Relaxed structures: Ti6RhCu

Films of Ti6RhCu with (100) faces were cut to different thicknesses. Each has the bulk's composition, and bare surfaces. Indices refer to the conventional cell of the ordered crystal (I4/mmm). On the tetragonal axes of the simpler crystal in which Cu and Rh aren't told apart, (100) is of the type {110}. The in-plane lattice was held at the bulk's, and all atoms relaxed.

The (100) surface of Ti6RhCu (I4/mmm), 4.3 Å film, relaxed in r2SCAN:
16
Lattice="4.2822 0.0001 0 -0.0003 13.7005 0 0 0 15.128" pbc="T T F"
Ti 0 1.62 6.468
Ti 0 5.323 6.513
Ti 0 8.377 6.513
Ti 0 12.08 6.468
Cu 2.141 0 6.571
Ti 2.141 3.456 6.744
Ti 2.141 10.245 6.744
Rh 2.141 6.85 6.859
Rh 0 0 8.269
Ti 0 3.394 8.384
Ti 0 10.306 8.384
Ti 2.141 1.527 8.615
Cu 0 6.85 8.557
Ti 2.141 12.173 8.615
Ti 2.141 5.23 8.66
Ti 2.141 8.471 8.66

The (100) surface of Ti6RhCu (I4/mmm), 4.3 Å film, relaxed in PBEsol:
16
Lattice="4.2548 0.0001 0 -0.0003 13.4946 0 0 0 15.128" pbc="T T F"
Ti 0 1.61 6.455
Ti 0 5.224 6.513
Ti 0 8.27 6.513
Ti 0 11.885 6.455
Cu 2.128 0 6.578
Ti 2.128 3.407 6.754
Ti 2.128 10.087 6.754
Rh 2.128 6.747 6.867
Rh 0 0 8.261
Ti 0 3.34 8.374
Ti 0 10.155 8.374
Cu 0 6.747 8.55
Ti 2.128 1.523 8.615
Ti 2.128 11.971 8.615
Ti 2.128 5.137 8.673
Ti 2.128 8.357 8.673

The (100) surface of Ti6RhCu (I4/mmm), 6.4 Å film, relaxed in r2SCAN:
24
Lattice="4.2822 0.0001 0 -0.0003 13.7005 0 0 0 17.2555" pbc="T T F"
Ti 0 5.357 6.431
Ti 0 8.343 6.431
Cu 2.142 0 6.613
Ti 0 1.583 6.596
Rh 2.141 6.85 6.634
Ti 0 12.117 6.596
Ti 2.142 3.451 6.702
Ti 2.141 10.249 6.702
Rh 0.001 0 8.628
Ti 2.142 1.639 8.628
Ti 0 3.523 8.628
Ti 2.141 5.309 8.628
Cu 0 6.85 8.628
Ti 2.141 8.391 8.628
Ti 0 10.178 8.628
Ti 2.141 12.061 8.628
Cu 2.142 0 10.643
Ti 2.142 3.451 10.554
Rh 2.141 6.85 10.621
Ti 2.141 10.249 10.554
Ti 0 1.583 10.66
Ti 0 12.117 10.66
Ti 0 5.357 10.825
Ti 0 8.343 10.825

The (100) surface of Ti6RhCu (I4/mmm), 6.4 Å film, relaxed in PBEsol:
24
Lattice="4.2548 0.0001 0 -0.0003 13.4946 0 0 0 17.2555" pbc="T T F"
Ti 0 5.255 6.445
Ti 0 8.239 6.445
Cu 2.128 0 6.614
Ti 0.001 1.56 6.593
Rh 2.128 6.747 6.646
Ti 0 11.934 6.593
Ti 2.128 3.39 6.706
Ti 2.128 10.104 6.706
Rh 0.001 0 8.628
Ti 2.128 1.616 8.628
Ti 0 3.451 8.628
Ti 2.128 5.211 8.628
Cu 0 6.747 8.628
Ti 2.128 8.283 8.628
Ti 0 10.043 8.628
Ti 2.128 11.878 8.628
Ti 2.128 3.39 10.55
Ti 2.128 10.104 10.55
Cu 2.128 0 10.642
Rh 2.128 6.747 10.61
Ti 0 1.56 10.662
Ti 0 11.934 10.662
Ti 0 5.255 10.811
Ti 0 8.239 10.811

The (100) surface of Ti6RhCu (I4/mmm), 8.5 Å film, relaxed in r2SCAN:
32
Lattice="4.2822 0.0001 0 -0.0003 13.7005 0 0 0 19.383" pbc="T T F"
Ti 0.001 1.539 6.542
Ti 0.001 5.359 6.485
Ti 0 8.341 6.485
Ti 0 12.161 6.542
Cu 2.142 0 6.554
Ti 2.142 3.44 6.666
Rh 2.142 6.85 6.703
Ti 2.141 10.26 6.666
Rh 0.001 0 8.544
Ti 2.142 1.639 8.61
Ti 0.001 3.44 8.563
Ti 2.142 5.249 8.65
Ti 2.142 8.452 8.65
Ti 0 10.26 8.563
Ti 2.141 12.062 8.61
Cu 0 6.85 8.651
Cu 2.142 0 10.732
Ti 0.001 1.601 10.733
Ti 0 12.099 10.733
Ti 2.142 3.409 10.82
Ti 0.001 5.211 10.773
Rh 2.142 6.85 10.839
Ti 0 8.489 10.773
Ti 2.141 10.291 10.82
Rh 0.001 0 12.68
Ti 0.001 3.41 12.717
Ti 0 10.29 12.717
Ti 2.142 5.311 12.841
Cu 0 6.85 12.829
Ti 2.142 8.389 12.841
Ti 2.142 1.491 12.898
Ti 2.141 12.209 12.898

The (100) surface of Ti6RhCu (I4/mmm), 8.5 Å film, relaxed in PBEsol:
32
Lattice="4.2548 0.0001 0 -0.0003 13.4946 0 0 0 19.383" pbc="T T F"
Ti 0.001 1.523 6.537
Ti 0.001 5.265 6.508
Ti 0 8.229 6.508
Ti 0 11.971 6.537
Cu 2.128 0 6.574
Ti 2.128 3.388 6.685
Rh 2.128 6.747 6.708
Ti 2.128 10.106 6.685
Rh 0.001 0 8.555
Ti 2.128 1.621 8.611
Ti 0.001 3.381 8.555
Ti 0 10.113 8.555
Ti 2.128 11.873 8.611
Ti 2.128 5.16 8.66
Cu 0 6.747 8.665
Ti 2.128 8.334 8.66
Cu 2.128 0 10.718
Ti 0.001 1.587 10.723
Ti 0 11.908 10.723
Ti 2.128 3.366 10.828
Ti 0.001 5.126 10.772
Rh 2.128 6.747 10.828
Ti 0 8.368 10.772
Ti 2.128 10.128 10.828
Rh 0.001 0 12.675
Ti 0.001 3.359 12.698
Ti 0 10.135 12.698
Ti 2.128 5.224 12.846
Cu 0.001 6.747 12.809
Ti 2.128 8.27 12.846
Ti 2.128 1.482 12.875
Ti 2.128 12.012 12.875

The (100) surface of Ti6RhCu (I4/mmm), 10.6 Å film, relaxed in r2SCAN:
40
Lattice="4.2822 0.0001 0 -0.0003 13.7005 0 0 0 21.5106" pbc="T T F"
Ti 0.001 5.35 6.451
Ti 0.001 8.35 6.451
Cu 2.142 0 6.555
Ti 0.001 1.536 6.554
Ti 0 12.164 6.554
Ti 2.142 3.421 6.668
Rh 2.142 6.85 6.683
Ti 2.142 10.279 6.668
Rh 0.001 0 8.566
Ti 2.142 1.611 8.63
Ti 0.001 3.441 8.553
Ti 2.142 5.26 8.626
Cu 0.001 6.85 8.594
Ti 2.142 8.44 8.626
Ti 0.001 10.259 8.553
Ti 2.142 12.089 8.63
Cu 2.142 0 10.755
Ti 0.001 1.611 10.755
Ti 2.142 3.432 10.755
Ti 0.001 5.24 10.755
Rh 2.142 6.85 10.755
Ti 0.001 8.46 10.755
Ti 2.142 10.268 10.755
Ti 0 12.089 10.755
Rh 0.001 0 12.945
Ti 2.142 1.611 12.881
Ti 2.142 5.26 12.884
Cu 0.001 6.85 12.916
Ti 2.142 8.44 12.884
Ti 2.142 12.089 12.881
Ti 0.001 3.441 12.958
Ti 0.001 10.259 12.958
Ti 2.142 3.421 14.843
Rh 2.142 6.85 14.828
Ti 2.142 10.279 14.843
Cu 2.142 0 14.955
Ti 0.001 1.536 14.957
Ti 0 12.164 14.957
Ti 0.001 5.35 15.06
Ti 0.001 8.35 15.06

The (100) surface of Ti6RhCu (I4/mmm), 10.6 Å film, relaxed in PBEsol:
40
Lattice="4.2548 0.0001 0 -0.0003 13.4946 0 0 0 21.5106" pbc="T T F"
Ti 0.001 5.251 6.481
Ti 0.001 8.243 6.481
Cu 2.128 0 6.578
Ti 0.001 1.528 6.559
Ti 0.001 11.966 6.559
Ti 2.128 3.371 6.695
Rh 2.128 6.747 6.7
Ti 2.128 10.123 6.695
Rh 0.001 0 8.57
Ti 2.128 1.589 8.637
Ti 0.001 3.378 8.563
Ti 2.128 5.172 8.644
Cu 0.001 6.747 8.617
Ti 2.128 8.322 8.644
Ti 0.001 10.116 8.563
Ti 2.128 11.906 8.637
Cu 2.128 0 10.755
Ti 0.001 1.59 10.755
Ti 2.128 3.376 10.755
Ti 0.001 5.143 10.755
Rh 2.128 6.747 10.755
Ti 0.001 8.351 10.755
Ti 2.128 10.118 10.755
Ti 0 11.904 10.755
Rh 0.001 0 12.94
Ti 2.128 1.588 12.874
Ti 0.001 3.378 12.947
Ti 2.128 5.172 12.867
Cu 0.001 6.747 12.894
Ti 2.128 8.322 12.867
Ti 0.001 10.116 12.947
Ti 2.128 11.905 12.874
Ti 2.128 3.371 14.816
Rh 2.128 6.747 14.81
Ti 2.128 10.123 14.816
Cu 2.128 0 14.932
Ti 0.001 1.528 14.952
Ti 0.001 5.251 15.029
Ti 0.001 8.242 15.03
Ti 0 11.966 14.952
